Crystal record: Li2EuSi6O14 (C2)

The starting structure is that of Na2CaGe6O14 (C2), with Ca replaced by Eu, Na replaced by Li, and Ge replaced by Si.

Method
VASP relaxed the atoms and the lattice in PBE+U, with PBE PAW potentials (Li_sv, O, Si, Eu), a 520 eV cutoff, Gaussian smearing of 0.05 eV, U = 6 eV on Eu f and 3×3×5 k-points along the computed cell's own vectors. The spins are collinear and spin–orbit coupling is left out, so no moment has an orbital part. An atom's moment is the part within a sphere round it, so the atoms' moments needn't add up to the cell's.

Computing times, on virtual CPUs of a shared Intel Xeon server
Method | k-points | Work | Runs | Total CPU time
PBE+U (VASP) | 3×3×5 | 1 cell of 23 atoms, relaxed | 3 | 59 min
A total includes any relaxation, mostly from another method's geometry, and further runs for band edges, spin states, other properties or references, whose cells and meshes can differ.

The atoms moved far, or the cell changed much in shape, as it relaxed. So its bonds may not be those of the starting structure. The PBE+U formation energy is against the pure elements, each relaxed by the same method. It includes the fitted corrections of Wang et al. (2021) that the Materials Project uses: −0.687 eV for each O. In a test on known compounds, such values lay typically 0.05 eV per atom from measured enthalpies, and over 0.18 in one case of ten. It doesn't show whether the crystal is stable against other compounds.

Structure
The crystal is monoclinic (C2). Its 23-atom cell in fractional coordinates:
a, b, c = 8.062, 8.062, 4.706 Å; α, β, γ = 89.77°, 89.77°, 60.44°
Li 0.2942 0.1305 0.0086
Li 0.8695 0.7058 0.9914
O 0.2182 0.882 0.2303
O 0.8995 0.8883 0.2229
O 0.9102 0.1934 0.2363
O 0.118 0.7818 0.7697
O 0.8066 0.0898 0.7637
O 0.1117 0.1005 0.7771
O 0.3509 0.3088 0.8386
O 0.6912 0.6491 0.1614
O 0.4743 0.6906 0.6273
O 0.7226 0.8212 0.6378
O 0.8387 0.449 0.6395
O 0.3094 0.5257 0.3727
O 0.551 0.1613 0.3605
O 0.1788 0.2774 0.3622
Si 0.7562 0.9919 0.4951
Si 0.0081 0.2438 0.5049
Si 0.262 0.738 0.5
Si 0.0169 0.9831 0
Si 0.3417 0.3203 0.5038
Si 0.6797 0.6583 0.4962
Eu 0.5902 0.4098 0

Spin moments in μB, in the same order of atoms:
PBE+U: 0.00 0.00 0.00 0.00 −0.01 0.00 −0.01 0.00 −0.01 −0.01 0.00 0.00 0.00 0.00 0.00 0.00 0.00 0.00 0.00 0.00 0.00 0.00 6.74

Results
Net spin moment of the 23-atom cell: PBE+U gives 7.00 μB
Formation energy: PBE+U gives −3.120 eV/atom
Volume: PBE+U gives 11.57 Å³ per atom

In PBE+U the state given has parallel spins, and a gap at the computed k-points. Its spins started with sizes of 7 μB on Eu. The crystal was relaxed from a start with parallel spins. No other order was tried, so the true one is left open. The relaxation kept the symmetry of the atoms and their starting spins. Any distortions of under 0.02 Å were then averaged out.